Crystal record: Cr3TeSe8 (P-3m1)

Cr3TeSe8 was derived from TeSe2 (P-3m1) by replacing 75% of the Te by Cr in an ordered pattern.

The geometry is from rev-vdW-DF2 (VASP, 500 eV cutoff) under symmetry constraints. Single-point runs followed with r2SCAN+rVV10 (VASP).

Computing times, on virtual CPUs of a shared Intel Xeon server
Method | k-points | One run
rev-vdW-DF2 (VASP) | 6×5×5 | not given
r2SCAN+rVV10 (VASP) | 6×5×5 | not given
HSE06 (VASP) | 3×3×3 | not given
PBEsol+DMFT (w2dynamics) | 6×6×6 | 11 min on 8 CPUs
One run is the wall time to compute the 12-atom cell from scratch, at fixed geometry with those k-points, plus any analysis of its bands, orbitals and charges, which differs between methods. DMFT's k-points and times are for primitive cells, which can have fewer atoms, and one run covers its bands and all the iterations of its loop.

The density of states is a broadened average over interpolated bands, and can be 20% or more from the value at the Fermi level itself. The spins were started parallel, and another order may lie lower.

The crystal is trigonal (P-3m1). Its primitive cell in POSCAR format:
Cr3TeSe8
1.0
0 0 5.4595
7.4175 0 0
3.7088 6.4238 0
Se Cr Te
8 3 1
Direct
0.2482 0.8333 0.3333
0.2609 0.8622 0.8189
0.2609 0.3189 0.3622
0.2609 0.3189 0.8189
0.7391 0.1378 0.1811
0.7518 0.1667 0.6667
0.7391 0.6811 0.1811
0.7391 0.6811 0.6378
0 0 0
0 0 0.5
0 0.5 0.5
0 0.5 0

Property | rev-vdW-DF2 | r2SCAN+rVV10
Formation energy (eV/atom) | −0.307 | n/a
Spin moment per atom (μB) | 0.56 | 0.61
Volume per atom (Å³) | 21.68 | n/a
Bulk modulus (GPa) | 46 | n/a
Density of states within 0.4 eV of E_F (states/eV per atom) | 0.56 | 0.46
Shear modulus (GPa) | 20 | n/a

It has no band gap in rev-vdW-DF2, and the states at the Fermi level are mainly Se p and Cr d. Dynamical mean-field theory (PBEsol+DMFT in w2dynamics; U = 4.5 eV and J = 0.7 eV on Cr d; a static U of 3 eV on Se p and 2 eV on Te p) describes the paramagnet at 600 K. Such results depend on U and J, and some true Mott insulators stay metals. The paramagnet is a bad metal, in which d electrons of Cr scatter too strongly to form quasiparticles, so it has no mass enhancement. It has unscreened d moments of up to 3.0 μB.